Relaxed structures: MgLa2

In MgLa2, every Mg atom was replaced by Zn, Cd or In. Each began in the structure of MgLa2, and the atoms and the lattice relaxed within its symmetry.

MgLa2 (Cmcm), relaxed in PBEsol (our DFT code):
{"group": "Cmcm", "cell": {"a": 3.792, "b": 17.504, "c": 5.708}, "sites": [["La", "4c", 0, 0.0899, 0.75], ["La", "4c", 0, 0.2302, 0.25], ["Mg", "4c", 0, 0.4315, 0.75]]}

MgLa2 (Cmcm), relaxed in TM (VASP):
{"group": "Cmcm", "cell": {"a": 3.891, "b": 17.686, "c": 5.702}, "sites": [["La", "4c", 0, 0.0853, 0.75], ["La", "4c", 0, 0.2286, 0.25], ["Mg", "4c", 0, 0.4297, 0.75]]}

MgLa2 (Cmcm), relaxed in HSEsol (our DFT code):
{"group": "Cmcm", "cell": {"a": 3.923, "b": 17.778, "c": 5.698}, "sites": [["La", "4c", 0, 0.0845, 0.75], ["La", "4c", 0, 0.2281, 0.25], ["Mg", "4c", 0, 0.4295, 0.75]]}

MgLa2 (Cmcm), relaxed in rev-vdW-DF2 (CP2K):
{"group": "Cmcm", "cell": {"a": 3.887, "b": 18.08, "c": 5.823}, "sites": [["La", "4c", 0, 0.0895, 0.75], ["La", "4c", 0, 0.2263, 0.25], ["Mg", "4c", 0, 0.4353, 0.75]]}

ZnLa2 (Cmcm), relaxed in r2SCAN (our DFT code):
{"group": "Cmcm", "cell": {"a": 3.843, "b": 17.423, "c": 5.425}, "sites": [["La", "4c", 0, 0.074, 0.75], ["La", "4c", 0, 0.22, 0.25], ["Zn", "4c", 0, 0.4261, 0.75]]}

ZnLa2 (Cmcm), relaxed in HSEsol (our DFT code):
{"group": "Cmcm", "cell": {"a": 3.818, "b": 17.274, "c": 5.396}, "sites": [["La", "4c", 0, 0.0742, 0.75], ["La", "4c", 0, 0.2208, 0.25], ["Zn", "4c", 0, 0.4264, 0.75]]}

ZnLa2 (Cmcm), relaxed in HSE06 (our DFT code):
{"group": "Cmcm", "cell": {"a": 3.879, "b": 17.514, "c": 5.475}, "sites": [["La", "4c", 0, 0.0745, 0.75], ["La", "4c", 0, 0.2203, 0.25], ["Zn", "4c", 0, 0.4264, 0.75]]}

CdLa2 (Cmcm), relaxed in r2SCAN (our DFT code):
{"group": "Cmcm", "cell": {"a": 3.956, "b": 17.77, "c": 5.638}, "sites": [["Cd", "4c", 0, 0.4278, 0.75], ["La", "4c", 0, 0.0816, 0.75], ["La", "4c", 0, 0.225, 0.25]]}

CdLa2 (Cmcm), relaxed in HSEsol (our DFT code):
{"group": "Cmcm", "cell": {"a": 3.897, "b": 17.68, "c": 5.597}, "sites": [["Cd", "4c", 0, 0.4299, 0.75], ["La", "4c", 0, 0.083, 0.75], ["La", "4c", 0, 0.2236, 0.25]]}

CdLa2 (Cmcm), relaxed in HSE06 (our DFT code):
{"group": "Cmcm", "cell": {"a": 3.959, "b": 17.938, "c": 5.678}, "sites": [["Cd", "4c", 0, 0.4289, 0.75], ["La", "4c", 0, 0.0823, 0.75], ["La", "4c", 0, 0.2237, 0.25]]}

CdLa2 (Cmcm), relaxed in rev-vdW-DF2 (CP2K):
{"group": "Cmcm", "cell": {"a": 3.919, "b": 17.691, "c": 5.707}, "sites": [["Cd", "4c", 0, 0.4266, 0.75], ["La", "4c", 0, 0.0818, 0.75], ["La", "4c", 0, 0.2276, 0.25]]}

InLa2 (Cmcm), unstable to distortion according to a learned potential, relaxed in PBEsol (our DFT code):
{"group": "Cmcm", "cell": {"a": 3.988, "b": 17.241, "c": 5.505}, "sites": [["In", "4c", 0, 0.4183, 0.75], ["La", "4c", 0, 0.0768, 0.75], ["La", "4c", 0, 0.2315, 0.25]]}

InLa2 (Cmcm), unstable to distortion according to a learned potential, relaxed in HSEsol (our DFT code):
{"group": "Cmcm", "cell": {"a": 4.164, "b": 17.351, "c": 5.405}, "sites": [["In", "4c", 0, 0.4179, 0.75], ["La", "4c", 0, 0.0745, 0.75], ["La", "4c", 0, 0.2269, 0.25]]}

InLa2 (Cmcm), unstable to distortion according to a learned potential, relaxed in HSE06 (our DFT code):
{"group": "Cmcm", "cell": {"a": 4.175, "b": 17.667, "c": 5.507}, "sites": [["In", "4c", 0, 0.4187, 0.75], ["La", "4c", 0, 0.075, 0.75], ["La", "4c", 0, 0.2262, 0.25]]}

ZnLa2 (Cmcm), held on the lattice of MgLa2, relaxed in PBEsol (our DFT code):
{"group": "Cmcm", "cell": {"a": 3.792, "b": 17.504, "c": 5.708}, "sites": [["La", "4c", 0, 0.075, 0.75], ["La", "4c", 0, 0.2216, 0.25], ["Zn", "4c", 0, 0.427, 0.75]]}

ZnLa2 (Cmcm), held on the lattice of MgLa2, relaxed in r2SCAN (our DFT code):
{"group": "Cmcm", "cell": {"a": 3.971, "b": 17.915, "c": 5.726}, "sites": [["La", "4c", 0, 0.0731, 0.75], ["La", "4c", 0, 0.2186, 0.25], ["Zn", "4c", 0, 0.426, 0.75]]}

ZnLa2 (Cmcm), held on the lattice of MgLa2, relaxed in HSEsol (our DFT code):
{"group": "Cmcm", "cell": {"a": 3.923, "b": 17.776, "c": 5.698}, "sites": [["La", "4c", 0, 0.074, 0.75], ["La", "4c", 0, 0.2194, 0.25], ["Zn", "4c", 0, 0.4267, 0.75]]}

ZnLa2 (Cmcm), held on the lattice of MgLa2, relaxed in HSE06 (our DFT code):
{"group": "Cmcm", "cell": {"a": 3.99, "b": 18.002, "c": 5.747}, "sites": [["La", "4c", 0, 0.0743, 0.75], ["La", "4c", 0, 0.219, 0.25], ["Zn", "4c", 0, 0.4266, 0.75]]}
